Relaxed structures: YCrGe2

In YCrGe2, every Y atom was replaced by Sc, La or Lu. Each began in the structure of YCrGe2, and the atoms and the lattice relaxed within its symmetry.

ScCrGe2 (Cmcm), held on the lattice of YCrGe2, spin-polarized, relaxed in PBEsol (GPAW):
{"group": "Cmcm", "cell": {"a": 4.183, "b": 16.173, "c": 4.536}, "sites": [["Cr", "4c", 0, 0.2714, 0.25], ["Ge", "4c", 0, 0.3102, 0.75], ["Ge", "4c", 0, 0.4449, 0.25], ["Sc", "4c", 0, 0.0772, 0.25]]}
